Hexagonal Ti6AgSb2 from first principles

This crystal was modelled from Ti6PdSb2 (P-62m) by replacing Pd by Ag.

How was it computed?
Our DFT code relaxed the cell in r2SCAN, with our DFT code's soft PAW datasets, plane waves to 500 eV, Gaussian smearing of 0.1 eV. A copy was also relaxed with the hybrid HSE06 (our DFT code).

Computing times, on virtual CPUs of a shared AMD EPYC server
Method | k-points | One run
r2SCAN (our DFT code) | 5×5×9 | 52 s on 1 CPU
rMS-RPBEl (VASP) | 5×5×9 | not given
LAK (VASP) | 5×5×9 | not given
HSE06 (our DFT code) | 5×5×9 | 74 s on 6 CPUs
HISS+SOC (our DFT code) | 5×5×9 | 4.5 min on 16 CPUs
One run is the wall time to compute the 9-atom cell from scratch, at fixed geometry with those k-points, plus any analysis of its bands, orbitals and charges, which differs between methods.

The resistivity is only the part that phonons cause in a perfect, ordered crystal, by the Boltzmann equation with harmonic phonons and no thermal expansion. In tests, half of 74 compounds measured 1.1 to 2 times r2SCAN's value, or 1.2 to 2.1 times PBEsol's, in part from their defects. A quarter measured more, carbides often several times as much, and a few about a third less than was computed. With a mean free path under about 3 nm a real metal's resistivity begins to saturate. That is left out, and may be why PBEsol puts titanium's and vanadium's about 25% high. Vanadium's is 60% high in r2SCAN, which makes its coupling too strong. The mean over directions is the inverse of the mean conductivity, and is near a polycrystal's value. HSE06 tends to make a metal's bands too wide and its moments too large, so a GGA is often nearer to measurement.

What does the calculation predict?
Method | Formation energy (eV/atom) | Volume per atom (Å³) | Resistivity from phonons at 300 K (mean over directions), in μΩ cm
r2SCAN | −0.285 | 18.37 | 78.9
HSE06 | −0.263 | 18.11 | n/a

It has no band gap in r2SCAN, and the states at the Fermi level are mainly Ti d. It has none in HSE06 or HISS+SOC either.

What is known of its stability?
At 0 K, r2SCAN finds no imaginary vibration in a supercell of 144 atoms.

Where are the atoms?
The crystal is hexagonal (P-62m). Its primitive cell in extended XYZ format, in Å:
9
Lattice="7.3322 0 0 -3.6661 6.3499 0 0 0 3.5504" pbc="T T T"
Ti 2.963 0 0
Ti 2.185 3.784 0
Ti -1.481 2.566 0
Ti 5.451 0 1.775
Ti 0.941 1.629 1.775
Ti -2.725 4.72 1.775
Ag 0 0 0
Sb 0 4.233 1.775
Sb 3.666 2.117 1.775